Computed properties of SrCaIr4Ge4 (Cmmm)

SrCaIr4Ge4 was modelled from SrIr2Ge2 (I4/mmm) by replacing 50% of the Sr by Ca in an ordered pattern.

The geometry is from r2SCAN (our DFT code, 500 eV cutoff) under symmetry constraints. Values from the hybrid HSE06 (our DFT code) and PBEsol (our DFT code) follow a separate relaxation.

Computing times, on virtual CPUs of a shared AMD EPYC server
Method | k-points | One run
r2SCAN (our DFT code) | 6×5×6 | 74 s on 1 CPU
r2SCAN (VASP) | 6×5×6 | not given
PBEsol (our DFT code) | 6×5×6 | 53 s on 1 CPU
MS-PBEl (VASP) | 6×5×6 | not given
r2SCAN+SOC (our DFT code) | 6×5×6 | 93 s on 2 CPUs
HSE06 (our DFT code) | 6×5×6 | 76 s on 6 CPUs
One run is the wall time to compute the 10-atom cell from scratch, at fixed geometry with those k-points, plus any analysis of its bands, orbitals and charges, which differs between methods.

HSE06 tends to make a metal's bands too wide and its moments too large, so a GGA is often nearer to measurement. The density of states is a broadened average over interpolated bands, and can be 20% or more from the value at the Fermi level itself.

The crystal is orthorhombic (Cmmm). Its primitive cell in extended XYZ format, in Å:
10
Lattice="4.1792 4.1792 0 4.1807 -4.1807 0 -2.0896 -2.0896 -5.2792" pbc="T T T"
Ge 2.09 -2.09 -1.365
Ge 2.09 2.09 -1.334
Ge 0 0 -3.945
Ge 4.18 -0.001 -3.914
Ca 0 0 0
Sr 4.18 -0.001 0
Ir 2.102 -4.191 -2.64
Ir 2.079 0.011 -2.64
Ir 4.191 -2.102 -2.64
Ir -0.011 -2.079 -2.64

Property | r2SCAN | HSE06 | PBEsol
Formation energy (eV/atom) | −0.723 | −0.767 | −0.661
Volume per atom (Å³) | 18.45 | 18.34 | 18.11
Bulk modulus (GPa) | n/a | 121 | 123
Density of states within 0.4 eV of E_F (states/eV per atom) | 0.27 | 0.22 | 0.30
Shear modulus (GPa) | n/a | 80 | 74
Debye temperature from elasticity (K) | n/a | 341 | 328

It has no band gap in r2SCAN. It has none in HSE06 either. Local-orbital BLYP in the program SIESTA disagrees on the volume per atom, giving 20.13 Å³.

At 0 K, r2SCAN finds no imaginary vibration at the zone centre. Its r2SCAN energy of mixing from SrIr2Ge2 and CaIr2Ge2 in the I4/mmm structure is +4 meV/atom.